Computed properties of PtNi5Si6 (Pmm2)

This crystal was built from CoNi5Si6 (Pmm2; itself made from NiSi by substitution) by replacing Co by Pt.

Our DFT code relaxed the cell in PBEsol, with our DFT code's soft PAW datasets, plane waves to 420 eV, Gaussian smearing of 0.1 eV. A copy was also relaxed with the hybrid HSE06 (our DFT code), the hybrid HSE12s+SOC (our DFT code) and r2SCAN (our DFT code).

Computing times, on virtual CPUs of a shared AMD EPYC server
Method | k-points | One run
PBEsol (our DFT code) | 10×9×2 | 75 s on 1 CPU
r2SCAN (our DFT code) | 10×9×2 | 68 s on 1 CPU
mBEEF (VASP) | 10×9×2 | not given
HSE06 (our DFT code) | 10×9×2 | 1.7 min on 4 CPUs
HSE12s+SOC (our DFT code) | 10×9×2 | 4.7 min on 16 CPUs
One run is the wall time to compute the 12-atom cell from scratch, at fixed geometry with those k-points, plus any analysis of its bands, orbitals and charges, which differs between methods.

PBEsol: This metal's shear constants change too much with the k-mesh or smearing to give. The properties listed below are for a state with no moment on Ni. HSE06 tends to make a metal's bands too wide and its moments too large, so a GGA is often nearer to measurement. HSE12s+SOC tends to make a metal's bands too wide and its moments too large, so a GGA is often nearer to measurement. HSE12s is a refit of the screened hybrid HSE06, with more exact exchange of half the range. The density of states is a broadened average over interpolated bands, and can be 20% or more from the value at the Fermi level itself.

The crystal is orthorhombic (Pmm2). Its primitive cell in POSCAR format:
PtNi5Si6
1.0
3.0861 0 0
0 3.2621 0
0 0 14.1752
Si Pt Ni
6 1 5
Direct
0 0 0.0501
0.5 0.5 0.271
0 0 0.379
0.5 0.5 0.6218
0 0 0.7239
0.5 0.5 0.9472
0.5 0.5 0.4479
0 0 0.2153
0.5 0.5 0.1105
0 0 0.5618
0 0 0.8864
0.5 0.5 0.7849

At 0 K, PBEsol finds no imaginary vibration at the zone centre. The machine-learned potential PET-OMat-S relaxes the crystal into a higher symmetry, or very nearly so.

Property | PBEsol | HSE06 | HSE12s+SOC | r2SCAN
Formation energy (eV/atom) | −0.541 | −0.502 | n/a | −0.416
Volume per atom (Å³) | 11.89 | 11.89 | 11.78 | 11.96
Bulk modulus (GPa) | 190 | n/a | n/a | 185
Density of states within 0.4 eV of E_F (states/eV per atom) | 0.28 | 0.21 | 0.20 | 0.26
Highest phonon at Γ (cm⁻¹) | 423 | n/a | n/a | 428

It has no band gap in PBEsol. It has none in HSE06 or HSE12s+SOC either. The tight-binding model GFN1-xTB has no result, as it relaxes the crystal to another structure.